ScYN2 (P2/m)

ScYN2 was modelled from ScInN2 (P2/m; itself made from ScN by substitution) by replacing In by Y.

Structure relaxed by PBEsol in the program VASP. Also run on that structure: the hybrid HSE06 (VASP) and r2SCAN (VASP). Relaxed separately: the machine-learned potential PET-OMAD-S.

Computing times, on virtual CPUs of a shared server
Method | k-points | One run
PBEsol (VASP) | 5×8×3 | 5.8 min on 2 CPUs
r2SCAN (VASP) | 5×8×3 | 4.3 min on 6 CPUs
HSE06 (VASP) | 3×5×2 | 18 min on 16 CPUs
PET-OMAD-S | n/a | under 1 s on 1 CPU
One run is the wall time to compute the 16-atom cell from scratch, at fixed geometry with those k-points, plus any analysis of its bands, orbitals and charges, which differs between methods.

The crystal is monoclinic (P2/m). Its primitive cell in extended XYZ format, in Å:
16
Lattice="5.7216 0 -0.002 0 3.3065 0 -1.9109 0 10.7888" pbc="T T T"
N 0.913 0 6.674
N 2.897 0 4.113
N 4.733 0 1.44
N -0.923 0 9.347
N 3.853 1.653 6.652
N -0.042 1.653 4.135
N 1.942 1.653 1.413
N 1.869 1.653 9.374
Sc -0.955 0 5.394
Sc -0.005 1.653 8.01
Sc 1.905 1.653 5.393
Sc 3.816 1.653 2.776
Y 2.857 0 8.005
Y 0.953 0 2.782
Y 2.861 0 -0.001
Y 0 1.653 0

Y has 6 N at 2.36 to 2.41 Å; Sc has 6 N at 2.26 to 2.32 Å.

Property | Method and value
Band gap (eV) | PBEsol gives 0.00, HSE06 gives 0.92, r2SCAN gives 0.38
Formation energy (eV/atom) | PBEsol gives −1.929, PET-OMAD-S gives −1.931
Volume per atom (Å³) | PBEsol gives 12.76, PET-OMAD-S gives 12.73
Bulk modulus (GPa) | PET-OMAD-S gives 177
Harmonic-mean hole mass (m_e) | r2SCAN gives 0.36
Highest TO phonon at Γ (cm⁻¹) | PBEsol gives 619, PET-OMAD-S gives 629

It has no band gap in PBEsol.

At 0 K, PBEsol finds no imaginary vibration at the zone centre.